Relaxed structures: MgLaPd2Ge2

In MgLaPd2Ge2, every Pd atom was replaced by Cu, Zn or Ir. Each began in the structure of MgLaPd2Ge2, and the atoms and the lattice relaxed within its symmetry.

MgLaPd2Ge2 (P-3m1), relaxed in r2SCAN (our DFT code):
{"group": "P-3m1", "cell": {"a": 4.351, "c": 7.126}, "sites": [["Ge", "2d", "1/3", "2/3", 0.7229], ["La", "1a", 0, 0, 0], ["Mg", "1b", 0, 0, 0.5], ["Pd", "2d", "1/3", "2/3", 0.3427]]}

MgLaPd2Ge2 (P-3m1), relaxed in PBEsol (our DFT code):
{"group": "P-3m1", "cell": {"a": 4.331, "c": 7.002}, "sites": [["Ge", "2d", "1/3", "2/3", 0.7266], ["La", "1a", 0, 0, 0], ["Mg", "1b", 0, 0, 0.5], ["Pd", "2d", "1/3", "2/3", 0.343]]}

MgLaPd2Ge2 (P-3m1), relaxed in BLYP (VASP):
{"group": "P-3m1", "cell": {"a": 4.441, "c": 7.326}, "sites": [["Ge", "2d", "1/3", "2/3", 0.7276], ["La", "1a", 0, 0, 0], ["Mg", "1b", 0, 0, 0.5], ["Pd", "2d", "1/3", "2/3", 0.3362]]}

MgLaCu2Ge2 (P-3m1), relaxed in PBEsol (our DFT code):
{"group": "P-3m1", "cell": {"a": 4.201, "c": 7.066}, "sites": [["Cu", "2d", "1/3", "2/3", 0.3249], ["Ge", "2d", "1/3", "2/3", 0.7254], ["La", "1a", 0, 0, 0], ["Mg", "1b", 0, 0, 0.5]]}

MgLaCu2Ge2 (P-3m1), relaxed in BLYP (VASP):
{"group": "P-3m1", "cell": {"a": 4.314, "c": 7.424}, "sites": [["Cu", "2d", "1/3", "2/3", 0.3228], ["Ge", "2d", "1/3", "2/3", 0.7305], ["La", "1a", 0, 0, 0], ["Mg", "1b", 0, 0, 0.5]]}

MgLaZn2Ge2 (P-3m1), relaxed in PBEsol (our DFT code):
{"group": "P-3m1", "cell": {"a": 4.4, "c": 6.923}, "sites": [["Ge", "2d", "1/3", "2/3", 0.7246], ["La", "1a", 0, 0, 0], ["Mg", "1b", 0, 0, 0.5], ["Zn", "2d", "1/3", "2/3", 0.3155]]}

MgLaZn2Ge2 (P-3m1), relaxed in BLYP (VASP):
{"group": "P-3m1", "cell": {"a": 4.554, "c": 7.214}, "sites": [["Ge", "2d", "1/3", "2/3", 0.7285], ["La", "1a", 0, 0, 0], ["Mg", "1b", 0, 0, 0.5], ["Zn", "2d", "1/3", "2/3", 0.3222]]}

MgLaIr2Ge2 (P-3m1), relaxed in BLYP (VASP):
{"group": "P-3m1", "cell": {"a": 4.419, "c": 7.146}, "sites": [["Ge", "2d", "1/3", "2/3", 0.7226], ["Ir", "2d", "1/3", "2/3", 0.3553], ["La", "1a", 0, 0, 0], ["Mg", "1b", 0, 0, 0.5]]}

MgLaCu2Ge2 (P-3m1), held on the lattice of MgLaPd2Ge2, relaxed in r2SCAN (our DFT code):
{"group": "P-3m1", "cell": {"a": 4.351, "c": 7.126}, "sites": [["Cu", "2d", "1/3", "2/3", 0.3303], ["Ge", "2d", "1/3", "2/3", 0.7246], ["La", "1a", 0, 0, 0], ["Mg", "1b", 0, 0, 0.5]]}

MgLaCu2Ge2 (P-3m1), held on the lattice of MgLaPd2Ge2, relaxed in PBEsol (our DFT code):
{"group": "P-3m1", "cell": {"a": 4.331, "c": 7.003}, "sites": [["Cu", "2d", "1/3", "2/3", 0.3247], ["Ge", "2d", "1/3", "2/3", 0.7269], ["La", "1a", 0, 0, 0], ["Mg", "1b", 0, 0, 0.5]]}

MgLaCu2Ge2 (P-3m1), held on the lattice of MgLaPd2Ge2, relaxed in BLYP (VASP):
{"group": "P-3m1", "cell": {"a": 4.442, "c": 7.326}, "sites": [["Cu", "2d", "1/3", "2/3", 0.3237], ["Ge", "2d", "1/3", "2/3", 0.7321], ["La", "1a", 0, 0, 0], ["Mg", "1b", 0, 0, 0.5]]}
